Crystal record: Mg4Pt2GaPb (P-6m2)

This crystal was built from Mg4Pt2GaGe (P-6m2) by replacing Ge by Pb.

Method
Structure relaxed by r2SCAN in the program VASP. Also run on that structure: LAK (VASP). Relaxed separately: PBEsol (GPAW) and the machine-learned potential MACE-MPA-0.

Computing times, on virtual CPUs of a shared Intel Xeon server
Method | k-points | One run
r2SCAN (VASP) | 10×10×5 | not given
PBEsol (GPAW) | 10×10×5 | 1.9 min on 2 CPUs
LAK (VASP) | 10×10×5 | not given
mBEEF (VASP) | 10×10×5 | not given
HSE06 (VASP) | 8×8×4 | not given
MACE-MPA-0 | n/a | under 1 s on 1 CPU
One run is the wall time to compute the 8-atom cell from scratch, at fixed geometry with those k-points, plus any analysis of its bands, orbitals and charges, which differs between methods. HSE06 (VASP) takes its exact exchange from every second k-point along each axis.

A machine-learned potential finds that this structure, once disturbed, distorts and gains at least 19 meV per atom. Optical values are for the mean permittivity over polarisations, from direct transitions, broadened by 0.1 eV or more, and lack excitons, local fields and phonons. They have a k-mesh of their own (14×14×8), which can leave them a few per cent off. Free electrons have Gaussian fillings of 0.2 eV here, and an assumed damping of 0.1 eV. In tests on known metals, the reflectance of orange or red light was typically 5 points off, but up to 30 in coloured ones such as copper and gold. In tests on known crystals, the index and extinction at 193 nm were typically 0.1 off, and at times 0.6. The density of states is a broadened average over interpolated bands, and can be 20% or more from the value at the Fermi level itself.

Structure
The crystal is hexagonal (P-6m2). Its primitive cell in fractional coordinates:
a, b, c = 4.563, 4.563, 8.506 Å; α, β, γ = 90°, 90°, 120°
Mg 0 0 0.3193
Mg 0 0 0.6807
Mg 0.3333 0.6667 0.1634
Mg 0.3333 0.6667 0.8366
Ga 0.6667 0.3333 0
Pb 0.6667 0.3333 0.5
Pt 0 0 0
Pt 0.3333 0.6667 0.5

Stability
At 0 K, MACE-MPA-0 finds it unstable, with imaginary vibration in a supercell of 64 atoms (down to 41i cm⁻¹).

Properties
Formation energy (eV/atom): r2SCAN gives −0.543, PBEsol gives −0.489, MACE-MPA-0 gives −0.487
Volume per atom (Å³): r2SCAN gives 19.17, PBEsol gives 19.06, MACE-MPA-0 gives 19.63
Reflectance at 589 nm (%): r2SCAN gives 55.0, PBEsol gives 58.4, LAK gives 54.0
Refractive index at 589 nm: r2SCAN gives 3.10, PBEsol gives 3.01, LAK gives 3.37
Extinction coefficient at 193 nm: r2SCAN gives 1.94, PBEsol gives 2.01, LAK gives 1.84
Bulk modulus (GPa): MACE-MPA-0 gives 80
Density of states at E_F (states/eV per atom): r2SCAN gives 0.19, PBEsol gives 0.21, LAK gives 0.19

It has no band gap in r2SCAN. It has none in HSE06 either.